Relaxed structures: MgSnZn2O4

In MgSnZn2O4, one Zn atom in 8 (site 2 of 2) was replaced by Ga, Cd or Au. All runs used one cell of 32 atoms, in which the atoms and the lattice relaxed.

MgSnZn2O4 (Cm), relaxed in PBEsol:
{"group": "Cm", "cell": {"a": 12.0, "b": 3.352, "c": 5.597, "beta": 113.46}, "sites": [["Mg", "2a", 0.2866, 0, 0.9522], ["O", "2a", 0.0821, 0, 0.7345], ["O", "2a", 0.298, 0.5, 0.1499], ["O", "2a", 0.3376, 0, 0.6373], ["O", "2a", 0.482, 0, 0.1482], ["Sn", "2a", 0.2282, 0.5, 0.4297], ["Zn", "2a", 0.0205, 0.5, 0.8334], ["Zn", "2a", 0.493, 0.5, 0.3427]]}

Ga substituting for Zn (site 2 of 2) in MgSnZn2O4 (Cm), 1 in 8, relaxed in PBEsol:
32
Lattice="2.991 3.2611 -4.6749 2.991 -3.2611 -4.6749 -11.2632 -3.2611 -5.4728" pbc="T T T"
O -5.275 -3.264 -12.847
Mg -3.436 -3.254 -11.864
Zn -6.765 -3.263 -11.518
Zn -0.536 -1.631 -11.177
O -3.709 -3.262 -9.88
O -3.709 0.001 -9.88
Sn -5.121 -4.892 -9.667
Sn -5.098 -1.631 -9.652
Zn -8.625 -4.892 -9.299
Zn -8.623 -1.631 -9.309
Zn -1.959 -3.29 -8.727
Zn -1.959 0.029 -8.727
O -8.266 -3.258 -8.172
O -2.293 -1.631 -7.793
O -5.386 -4.892 -7.616
O -5.321 -1.631 -7.55
O 1.848 -0.004 -7.645
Mg -6.427 -3.268 -7.189
Zn -9.756 -3.26 -6.843
Mg 1.791 -1.631 -6.627
Mg 1.783 1.631 -6.638
Ga -3.6 -1.631 -6.511
O 3.508 -1.631 -5.652
O 3.509 1.631 -5.663
O -3.749 -3.202 -5.573
O -3.749 -0.059 -5.573
Sn -0.656 -3.26 -4.945
Sn -0.656 -0.001 -4.945
O 0.856 -1.631 -4.796
O 0.851 1.631 -4.805
O -5.083 -1.631 -3.061
O -1.143 0.004 -2.97

Cd substituting for Zn (site 2 of 2) in MgSnZn2O4 (Cm), 1 in 8, relaxed in PBEsol:
32
Lattice="2.9435 3.377 -4.7985 2.9435 -3.377 -4.7985 -9.8958 -3.377 -4.8642" pbc="T T T"
O -4.301 -3.369 -12.363
Mg -2.233 -3.355 -11.471
Zn 0.436 -1.689 -11.403
Sn -4.054 -5.066 -9.556
Sn -4.105 -1.689 -9.527
Sn 2.339 0.013 -9.474
O -2.729 -3.344 -9.335
O -2.729 -0.033 -9.335
Zn -0.813 -3.374 -8.68
Zn -0.813 -0.003 -8.68
Zn -7.298 -5.066 -8.616
Zn -7.315 -1.689 -8.584
O -0.453 -1.689 -7.672
O -4.641 -5.066 -7.614
O -7.244 -3.385 -7.564
O -4.672 -1.689 -7.561
O 2.067 0.02 -7.444
Mg -5.177 -3.399 -6.673
Cd -2.427 -1.689 -6.652
Mg 1.403 -1.689 -6.648
Mg 1.361 1.689 -6.619
Zn 3.908 0.017 -6.437
O -3.275 -3.48 -5.788
O -3.275 0.103 -5.788
O 3.31 -1.689 -5.604
O 3.255 1.689 -5.58
O 0.759 -1.689 -4.673
Sn -0.604 -0.013 -4.675
O 0.711 1.689 -4.655
O -3.653 -1.689 -2.787
O -0.876 -0.02 -2.646
Zn 0.965 -0.017 -1.639

Au substituting for Zn (site 2 of 2) in MgSnZn2O4 (Cm), 1 in 8, relaxed in PBEsol:
32
Lattice="3.1927 3.2773 -4.6269 3.1927 -3.2773 -4.6269 -11.0454 -3.2773 -4.8984" pbc="T T T"
O -5.175 -3.25 -12.216
Mg -2.434 -3.314 -11.045
Zn 0.002 -1.639 -10.932
Sn -4.692 -1.639 -9.398
Sn -4.644 -4.916 -9.305
O -3.251 -3.244 -9.145
O -3.251 -0.033 -9.145
Zn -8.386 -4.916 -8.642
Zn -7.754 -1.639 -8.341
Zn -1.285 -3.207 -8.222
Zn -1.285 -0.07 -8.222
O -8.368 -3.304 -7.589
O -0.322 -1.639 -7.575
O -5.755 -1.639 -7.541
O 2.412 0.011 -7.443
O -5.168 -4.916 -7.328
Mg 1.59 -1.639 -6.713
Mg -5.627 -3.241 -6.418
Mg 2 1.639 -6.444
Zn 4.273 -0.061 -6.275
O -3.874 -3.272 -5.507
Au -2.524 -1.639 -5.45
O 3.478 -1.639 -5.494
O -3.874 -0.006 -5.507
O 3.651 1.639 -5.389
O 0.604 1.639 -5.058
Sn -0.601 -3.245 -4.836
O 0.789 -1.639 -4.837
Sn -0.601 -0.032 -4.836
O -0.781 -0.011 -2.816
O -4.717 -1.639 -2.65
Zn 1.081 0.061 -1.648
